Relaxed structures: MgZnO2

In strained MgZnO2, one Zn atom in 8 was replaced by Al or Ga. All runs used one cell of 32 atoms, in which the atoms and the lattice normal to the strained plane relaxed.

MgZnO2 (I212121), under -1% of biaxial strain in the (100) plane, relaxed in PBEsol (VASP):
{"group": "I2_12_12_1", "cell": {"a": 4.497, "b": 4.61, "c": 9.1}, "sites": [["Mg", "4c", 0, 0.25, 0.1253], ["O", "4a", 0.2478, 0.5, 0.25], ["O", "4b", 0.25, 0.0028, 0], ["Zn", "4c", 0, 0.25, 0.6247]]}

Al substituting for Zn in MgZnO2 (I212121), under -1% of biaxial strain in the (100) plane, 1 in 8, relaxed in PBEsol (VASP):
32
Lattice="4.4973 0 4.6198 4.4962 0 -4.6187 -4.4968 9.0998 -0.0005" pbc="T T T"
Zn 4.494 -0.001 -4.587
O 3.343 1.151 -3.476
O 1.118 7.947 -3.435
Zn 4.497 2.277 -2.309
Zn 2.277 4.545 -2.302
Mg 0 6.807 -2.31
Mg 2.234 9.096 -2.294
O 1.115 1.085 -1.17
O -1.118 7.947 -1.184
O 5.65 1.151 -1.142
O 3.359 3.399 -1.124
O 3.267 7.851 -1.081
O 1.196 5.801 -1.041
Zn 4.499 -0.001 -0.031
Mg 2.248 2.223 0
Mg 6.745 2.321 0.001
Mg 0.012 4.559 0.017
Mg 4.485 4.559 -0.017
Zn -2.248 6.829 0
Al 2.248 6.829 0
O 3.301 5.801 1.042
O 1.138 3.399 1.124
O 1.23 7.851 1.081
O 3.382 1.085 1.17
O 5.605 3.466 1.16
O -1.103 5.702 1.164
Zn 4.497 2.278 2.31
Zn 2.219 4.545 2.303
Mg 0 6.831 2.31
Mg 2.263 9.096 2.295
O 3.39 3.466 3.46
O 1.103 5.702 3.456

Ga substituting for Zn in MgZnO2 (I212121), under -1% of biaxial strain in the (100) plane, 1 in 8, relaxed in PBEsol (VASP):
32
Lattice="4.4971 0 4.6454 4.4965 0 -4.6448 -4.4968 9.0998 -0.0003" pbc="T T T"
Zn 4.507 0.012 -4.618
O 3.351 1.145 -3.488
O 1.122 7.956 -3.46
Mg 2.26 0.012 -2.32
Mg 6.734 0.012 -2.325
Zn 4.497 2.278 -2.322
Zn 2.274 4.532 -2.329
Mg 0 6.827 -2.323
O 1.124 1.115 -1.167
O 5.643 1.145 -1.157
O -1.123 7.956 -1.185
O 3.367 3.406 -1.137
O 1.154 5.744 -1.1
O 3.317 7.907 -1.13
Zn 4.486 0.012 -0.027
Mg 2.248 2.251 0
Mg 6.745 2.291 0
Mg -0.007 4.544 0.013
Mg 4.503 4.544 -0.013
Zn -2.248 6.83 0
Ga 2.248 6.829 0
O 1.13 3.406 1.137
O 3.342 5.744 1.1
O 1.18 7.907 1.13
O 3.373 1.115 1.167
O 5.615 3.435 1.158
O -1.108 5.693 1.165
Zn 4.497 2.278 2.323
Zn 2.223 4.532 2.329
Mg 0 6.811 2.323
O 3.379 3.435 3.487
O 1.108 5.693 3.48
